Crystal record: Nb6AlGa (P-4m2)

Nb6AlGa was modelled from V3Ga (Pm-3n) by replacing V by Cr, then replacing Cr by Nb, then making a 2 + 2 superlattice of Ga and Al (001) planes.

We optimised the atoms and lattice with plane-wave PBEsol in GPAW, keeping the symmetry. For comparison we relaxed it with the machine-learned potential PET-MAD-S 1.6.

Computing times, on virtual CPUs of a shared server
Method | k-points | One run
PBEsol (GPAW) | 6×6×3 | 3.9 min on 6 CPUs
PET-MAD-S 1.6 | n/a | under 1 s on 1 CPU
One run is the wall time to compute the 16-atom cell from scratch, at fixed geometry with those k-points, plus any analysis of its bands, orbitals and charges, which differs between methods.

The density of states is a broadened average over interpolated bands, and can be 20% or more from the value at the Fermi level itself. The k-mesh alone can make changes of about 3% in the density of states, so its trend here is hardly resolved.

data_Nb6AlGa
_symmetry_space_group_name_H-M 'P-4m2'
_symmetry_Int_Tables_number 115
_cell_length_a 5.133
_cell_length_b 5.133
_cell_length_c 10.228
_cell_angle_alpha 90
_cell_angle_beta 90
_cell_angle_gamma 90
loop_
_atom_site_label
_atom_site_fract_x
_atom_site_fract_y
_atom_site_fract_z
Nb1 0.251 0 0.3752
Nb2 0 0.2458 0.1253
Nb3 0.5 0.5 0.25
Nb4 0.5 0.5 0
Nb5 0.5 0.5 0.5
Al1 0.5 0 0.1248
Ga1 0 0.5 0.3747

Property | PBEsol | PET-MAD-S 1.6
Formation energy (eV/atom) | −0.203 | −0.238
Volume per atom (Å³) | 16.84 | 17.44
Bulk modulus (GPa) | n/a | 132
Density of states within 0.4 eV of E_F (states/eV per atom) | 1.24 | n/a

It has no band gap in PBEsol, and the states at the Fermi level are mainly Nb d.

At 0 K, PET-MAD-S 1.6 finds no imaginary vibration in a supercell of 64 atoms.